Tetragonal MgSc3Fe2 from first principles

The starting structure is a calculated one from the Alexandria database (agm002161241).

Method
We optimised the atoms and lattice with plane-wave r2SCAN in our DFT code, keeping the symmetry. We then ran the hybrid HSE06 (our DFT code) on the result. For comparison we relaxed it with PBEsol (our DFT code) and the machine-learned potential SevenNet-0.

Computing times, on virtual CPUs of a shared AMD EPYC server
Method | k-points | One run
r2SCAN (our DFT code) | 12×12×4 | 45 s on 1 CPU
r2SCAN (VASP) | 12×12×4 | not given
PBEsol (our DFT code) | 12×12×4 | 29 s on 1 CPU
r2SCAN-L (VASP) | 12×12×4 | not given
r2SCAN (our DFT code, second run) | 12×12×4 | 36 s on 1 CPU
HSE06 (our DFT code) | 11×11×4 | 40 s on 6 CPUs
HSE12s (our DFT code) | 11×11×4 | 48 s on 6 CPUs
SevenNet-0 | n/a | under 1 s on 1 CPU
PBEsol+DMFT (w2dynamics) | 12×12×4 | not given
One run is the wall time to compute the 6-atom cell from scratch, at fixed geometry with those k-points, plus any analysis of its bands, orbitals and charges, which differs between methods. DMFT's k-points and times are for primitive cells, which can have fewer atoms, and one run covers its bands and all the iterations of its loop.

The properties listed below are for a state with no moment on Fe. HSE06 tends to make a metal's bands too wide and its moments too large, so a GGA is often nearer to measurement. The density of states is a broadened average over interpolated bands, and can be 20% or more from the value at the Fermi level itself. A review of the runs doubts the formation energy from r2SCAN (our DFT code), r2SCAN (our DFT code, second run), HSE06 (our DFT code) and HSE12s (our DFT code), as a missing or small moment may come from starting with too little spin, or none.

Structure
data_MgSc3Fe2
_symmetry_space_group_name_H-M 'P4/mmm'
_symmetry_Int_Tables_number 123
_cell_length_a 3.151
_cell_length_b 3.151
_cell_length_c 10.76
_cell_angle_alpha 90
_cell_angle_beta 90
_cell_angle_gamma 90
loop_
_atom_site_label
_atom_site_fract_x
_atom_site_fract_y
_atom_site_fract_z
Mg1 0.5 0.5 0.5
Sc1 0 0 0
Sc2 0 0 0.2776
Fe1 0.5 0.5 0.1479

Properties
Property | Method and value
Formation energy (eV/atom) | r2SCAN gives 0.053, PBEsol gives −0.115, SevenNet-0 gives −0.188
Volume per atom (Å³) | r2SCAN gives 17.81, PBEsol gives 17.32, SevenNet-0 gives 18.14
Bulk modulus (GPa) | PBEsol gives 79
Density of states at E_F (states/eV per atom) | r2SCAN gives 0.76, HSE06 gives 0.55, PBEsol gives 1.01
Shear modulus (GPa) | PBEsol gives 36
Debye temperature from elasticity (K) | PBEsol gives 370
Highest phonon at Γ (cm⁻¹) | PBEsol gives 299, SevenNet-0 gives 215

It has no band gap in r2SCAN, and the states at the Fermi level are mainly Fe d and Sc d. It has none in HSE06 or HSE12s either. Dynamical mean-field theory (PBEsol+DMFT in w2dynamics; U = 6.6 eV and J = 0.82 eV on Fe d) describes the paramagnet at 600 K. Such results depend on U and J. The paramagnet is a Fermi liquid. It has a mass enhancement of 1.3 and no large unscreened d moment.

Stability
At 0 K, PBEsol finds no imaginary vibration at the zone centre, though SevenNet-0 finds it unstable against strain. In r2SCAN it is unstable against its elements.